Relaxed structures: CoNbGe2

Films of CoNbGe2 were cut with (100) or (101) faces. Each has the bulk's composition, and bare surfaces. Indices refer to the conventional cell of the ordered crystal (P4/nmm). The in-plane lattice was held at the bulk's, and all atoms relaxed.

CoNbGe2 (P4/nmm), relaxed in r2SCAN+rVV10:
{"group": "P4/nmm", "origin": 2, "cell": {"a": 3.676, "c": 8.622}, "sites": [["Co", "2a", 0.25, 0.75, 0], ["Ge", "2b", 0.25, 0.75, 0.5], ["Ge", "2c", 0.25, 0.25, 0.1655], ["Nb", "2c", 0.25, 0.25, 0.7394]]}

The (100) surface of CoNbGe2 (P4/nmm), 12.9 Å film, relaxed in r2SCAN:
28
Lattice="3.6847 0 0 0 8.6551 0 0 0 24.0273" pbc="T T F"
Ge 0 1.166 6.344
Ge 1.842 4.463 6.365
Co 1.842 8.498 6.629
Nb 0 6.655 6.697
Nb 1.842 2.228 8.105
Ge 0 4.336 8.162
Co 0 0.009 8.383
Ge 1.842 7.174 8.512
Ge 0 1.496 10.147
Ge 1.842 4.298 10.122
Co 1.842 0.072 10.203
Nb 0 6.363 10.229
Co 0 0.058 12.014
Nb 1.842 2.26 12.014
Ge 0 4.31 12.014
Ge 1.842 7.265 12.014
Co 1.842 0.072 13.824
Nb 0 6.363 13.798
Ge 0 1.496 13.88
Ge 1.842 4.298 13.905
Ge 1.842 7.174 15.515
Co 0 0.009 15.644
Nb 1.842 2.228 15.922
Ge 0 4.336 15.865
Nb 0 6.655 17.33
Co 1.842 8.498 17.399
Ge 0 1.166 17.684
Ge 1.842 4.463 17.662

The (100) surface of CoNbGe2 (P4/nmm), 12.9 Å film, relaxed in PBEsol:
28
Lattice="3.6756 0 0 0 8.5448 0 0 0 24.0273" pbc="T T F"
Ge 0 1.207 6.358
Ge 1.838 4.394 6.379
Co 1.838 8.412 6.635
Nb 0 6.557 6.709
Nb 1.838 2.172 8.167
Ge 0 4.269 8.184
Co 0 0.009 8.386
Ge 1.838 7.047 8.499
Ge 0 1.506 10.15
Ge 1.838 4.246 10.129
Co 1.838 0.06 10.2
Nb 0 6.307 10.233
Co 0 0.057 12.014
Nb 1.838 2.209 12.014
Ge 0 4.256 12.014
Ge 1.838 7.143 12.014
Co 1.838 0.06 13.827
Nb 0 6.307 13.794
Ge 0 1.506 13.878
Ge 1.838 4.246 13.899
Ge 1.838 7.047 15.529
Co 0 0.009 15.641
Ge 0 4.269 15.843
Nb 1.838 2.172 15.86
Nb 0 6.557 17.318
Co 1.838 8.412 17.392
Ge 1.838 4.394 17.649
Ge 0 1.207 17.669

The (100) surface of CoNbGe2 (P4/nmm), 12.9 Å film, relaxed in r2SCAN+rVV10:
28
Lattice="3.6763 0 0 0 8.6201 0 0 0 24.0273" pbc="T T F"
Ge 0 1.174 6.356
Ge 1.838 4.442 6.374
Co 1.838 8.467 6.636
Nb 0 6.626 6.699
Nb 1.838 2.216 8.13
Ge 0 4.318 8.175
Co 0 0.007 8.39
Ge 1.838 7.139 8.514
Ge 1.838 4.281 10.127
Co 1.838 0.068 10.205
Ge 0 1.494 10.151
Nb 0 6.341 10.234
Co 0 0.058 12.014
Nb 1.838 2.247 12.014
Ge 0 4.292 12.014
Ge 1.838 7.23 12.014
Co 1.838 0.068 13.822
Nb 0 6.341 13.793
Ge 0 1.494 13.876
Ge 1.838 4.281 13.9
Ge 1.838 7.139 15.514
Co 0 0.007 15.637
Nb 1.838 2.216 15.897
Ge 0 4.318 15.852
Nb 0 6.626 17.328
Co 1.838 8.467 17.391
Ge 0 1.174 17.672
Ge 1.838 4.442 17.653

The (101) surface of CoNbGe2 (P4/nmm), 13.5 Å film, relaxed in r2SCAN:
32
Lattice="9.4067 0 0 0 3.6847 0 0 0 25.9547" pbc="T T F"
Ge 7.475 0 6.469
Ge 3.968 0 6.8
Co 8.596 1.842 7.128
Nb 5.996 1.842 7.968
Nb 1.193 0 8.052
Ge 3.259 1.842 8.439
Co 7.901 0 8.79
Ge 9.252 1.842 9.365
Ge 5.799 0 9.886
Ge 2.52 0 10.36
Co 7.175 1.842 10.439
Nb 4.397 1.842 11.274
Nb 9.235 0 11.358
Co 6.469 0 12.133
Ge 1.767 1.842 12.085
Ge 7.786 1.842 12.707
Ge 4.416 0 13.247
Co 5.733 1.842 13.822
Ge 1.028 0 13.87
Nb 2.967 1.842 14.597
Nb 7.805 0 14.68
Co 5.027 0 15.516
Ge 0.275 1.842 15.595
Ge 6.403 1.842 16.068
Ge 2.95 0 16.59
Co 4.301 1.842 17.165
Ge 8.943 0 17.515
Nb 1.602 1.842 17.903
Nb 6.206 0 17.986
Co 3.606 0 18.827
Ge 8.234 1.842 19.154
Ge 4.727 1.842 19.486

The (101) surface of CoNbGe2 (P4/nmm), 13.5 Å film, relaxed in PBEsol:
32
Lattice="9.3018 0 0 0 3.6756 0 0 0 25.9547" pbc="T T F"
Ge 7.415 0 6.478
Ge 3.986 0 6.822
Co 8.538 1.838 7.158
Nb 5.977 1.838 7.992
Nb 1.201 0 8.06
Ge 3.246 1.838 8.461
Co 7.84 0 8.807
Ge 9.202 1.838 9.392
Ge 5.727 0 9.882
Ge 2.517 0 10.364
Co 7.114 1.838 10.452
Nb 4.377 1.838 11.289
Nb 9.127 0 11.355
Co 6.401 0 12.135
Ge 1.755 1.838 12.089
Ge 7.728 1.838 12.718
Ge 4.338 0 13.236
Co 5.665 1.838 13.819
Ge 1.009 0 13.865
Nb 2.938 1.838 14.599
Nb 7.689 0 14.666
Co 4.952 0 15.503
Ge 0.247 1.838 15.59
Ge 6.339 1.838 16.072
Ge 2.863 0 16.563
Co 4.225 1.838 17.148
Ge 8.82 0 17.494
Nb 1.563 1.838 17.895
Nb 6.088 0 17.963
Co 3.528 0 18.796
Ge 8.08 1.838 19.133
Ge 4.65 1.838 19.477

The (101) surface of CoNbGe2 (P4/nmm), 13.5 Å film, relaxed in r2SCAN+rVV10:
32
Lattice="9.3713 0 0 0 3.6763 0 0 0 25.9547" pbc="T T F"
Ge 7.455 0 6.479
Ge 3.95 0 6.817
Co 8.58 1.838 7.142
Nb 5.979 1.838 7.974
Nb 1.193 0 8.057
Ge 3.251 1.838 8.463
Co 7.875 0 8.799
Ge 9.225 1.838 9.377
Ge 5.776 0 9.889
Ge 2.512 0 10.368
Co 7.149 1.838 10.446
Nb 4.384 1.838 11.278
Nb 9.2 0 11.36
Co 6.444 0 12.134
Ge 1.762 1.838 12.089
Ge 7.761 1.838 12.71
Ge 4.395 0 13.245
Co 5.712 1.838 13.821
Ge 1.023 0 13.866
Nb 2.956 1.838 14.594
Nb 7.772 0 14.677
Co 5.007 0 15.509
Ge 0.273 1.838 15.587
Ge 6.379 1.838 16.066
Ge 2.931 0 16.577
Co 4.281 1.838 17.156
Ge 8.905 0 17.492
Nb 1.591 1.838 17.898
Nb 6.177 0 17.981
Co 3.576 0 18.813
Ge 8.205 1.838 19.137
Ge 4.701 1.838 19.476
